Relaxed structures: TiHfCN

In TiHfCN, one Ti atom in 12 (next to 5 C and 1 N) was replaced by V or Zr. All runs used one cell of 48 atoms, in which the atoms and the lattice relaxed.

V substituting for Ti (next to 5 C and 1 N) in TiHfCN (P4mm), 1 in 12, relaxed in r2SCAN:
{"group": "I4mm", "cell": {"a": 6.271, "c": 26.829}, "sites": [["C", "2a", 0, 0, 0.2493], ["C", "2a", 0, 0, 0.7481], ["C", "4b", 0, 0.5, 0.2482], ["C", "8c", 0.2477, 0.2477, 0.3332], ["C", "8c", 0.2498, 0.2498, 0.0005], ["Hf", "8c", 0.2487, 0.2487, 0.4165], ["Hf", "8c", 0.2497, 0.2497, 0.0835], ["Hf", "8c", 0.2498, 0.2498, 0.2495], ["N", "2a", 0, 0, 0.0853], ["N", "2a", 0, 0, 0.4178], ["N", "2a", 0, 0, 0.5851], ["N", "2a", 0, 0, 0.9168], ["N", "4b", 0, 0.5, 0.0853], ["N", "4b", 0, 0.5, 0.4164], ["N", "8c", 0.2494, 0.2494, 0.6662], ["Ti", "2a", 0, 0, 0.1703], ["Ti", "2a", 0, 0, 0.5007], ["Ti", "2a", 0, 0, 0.6693], ["Ti", "2a", 0, 0, 0.8312], ["Ti", "2a", 0, 0, 0], ["Ti", "4b", 0, 0.5, 0.0003], ["Ti", "4b", 0, 0.5, 0.169], ["Ti", "4b", 0, 0.5, 0.3314], ["V", "2a", 0, 0, 0.3276]]}

V substituting for Ti (next to 5 C and 1 N) in TiHfCN (P4mm), 1 in 12, relaxed in PBEsol:
{"group": "I4mm", "cell": {"a": 6.232, "c": 26.623}, "sites": [["C", "2a", 0, 0, 0.2498], ["C", "2a", 0, 0, 0.7484], ["C", "4b", 0, 0.5, 0.2485], ["C", "8c", 0.2473, 0.2473, 0.3332], ["C", "8c", 0.2498, 0.2498, 0.0004], ["Hf", "8c", 0.2488, 0.2488, 0.4165], ["Hf", "8c", 0.2497, 0.2497, 0.0837], ["Hf", "8c", 0.2499, 0.2499, 0.2493], ["N", "2a", 0, 0, 0.085], ["N", "2a", 0, 0, 0.4174], ["N", "2a", 0, 0, 0.5848], ["N", "2a", 0, 0, 0.9169], ["N", "4b", 0, 0.5, 0.085], ["N", "4b", 0, 0.5, 0.4164], ["N", "8c", 0.2497, 0.2497, 0.6663], ["Ti", "2a", 0, 0, 0.1696], ["Ti", "2a", 0, 0, 0.5007], ["Ti", "2a", 0, 0, 0.6687], ["Ti", "2a", 0, 0, 0.8316], ["Ti", "2a", 0, 0, 0], ["Ti", "4b", 0, 0.5, 0.0003], ["Ti", "4b", 0, 0.5, 0.1685], ["Ti", "4b", 0, 0.5, 0.3318], ["V", "2a", 0, 0, 0.3285]]}

Zr substituting for Ti (next to 5 C and 1 N) in TiHfCN (P4mm), 1 in 12, relaxed in r2SCAN:
{"group": "I4mm", "cell": {"a": 6.305, "c": 26.905}, "sites": [["C", "2a", 0, 0, 0.2458], ["C", "2a", 0, 0, 0.7475], ["C", "4b", 0, 0.5, 0.2478], ["C", "8c", 0.2441, 0.2441, 0.8336], ["C", "8c", 0.25, 0.25, 0.5009], ["Hf", "8c", 0.2483, 0.2483, 0.9173], ["Hf", "8c", 0.2492, 0.2492, 0.7484], ["Hf", "8c", 0.2499, 0.2499, 0.5835], ["N", "2a", 0, 0, 0.0848], ["N", "2a", 0, 0, 0.4188], ["N", "2a", 0, 0, 0.5851], ["N", "2a", 0, 0, 0.9178], ["N", "4b", 0, 0.5, 0.0849], ["N", "4b", 0, 0.5, 0.4179], ["N", "8c", 0.2498, 0.2498, 0.6657], ["Ti", "2a", 0, 0, 0.0008], ["Ti", "2a", 0, 0, 0.1682], ["Ti", "2a", 0, 0, 0.5003], ["Ti", "2a", 0, 0, 0.6686], ["Ti", "2a", 0, 0, 0.8312], ["Ti", "4b", 0, 0.5, 0.0007], ["Ti", "4b", 0, 0.5, 0.1686], ["Ti", "4b", 0, 0.5, 0.3309], ["Zr", "2a", 0, 0, 0.3323]]}

Zr substituting for Ti (next to 5 C and 1 N) in TiHfCN (P4mm), 1 in 12, relaxed in PBEsol:
{"group": "I4mm", "cell": {"a": 6.266, "c": 26.702}, "sites": [["C", "2a", 0, 0, 0.2459], ["C", "2a", 0, 0, 0.7477], ["C", "4b", 0, 0.5, 0.248], ["C", "8c", 0.2439, 0.2439, 0.8335], ["C", "8c", 0.25, 0.25, 0.5008], ["Hf", "8c", 0.2484, 0.2484, 0.9173], ["Hf", "8c", 0.2493, 0.2493, 0.7484], ["Hf", "8c", 0.2499, 0.2499, 0.5837], ["N", "2a", 0, 0, 0.0845], ["N", "2a", 0, 0, 0.419], ["N", "2a", 0, 0, 0.5848], ["N", "2a", 0, 0, 0.9177], ["N", "4b", 0, 0.5, 0.0846], ["N", "4b", 0, 0.5, 0.4178], ["N", "8c", 0.2497, 0.2497, 0.6659], ["Ti", "2a", 0, 0, 0.0007], ["Ti", "2a", 0, 0, 0.1677], ["Ti", "2a", 0, 0, 0.5003], ["Ti", "2a", 0, 0, 0.6682], ["Ti", "2a", 0, 0, 0.8316], ["Ti", "4b", 0, 0.5, 0.0006], ["Ti", "4b", 0, 0.5, 0.1681], ["Ti", "4b", 0, 0.5, 0.3314], ["Zr", "2a", 0, 0, 0.3326]]}
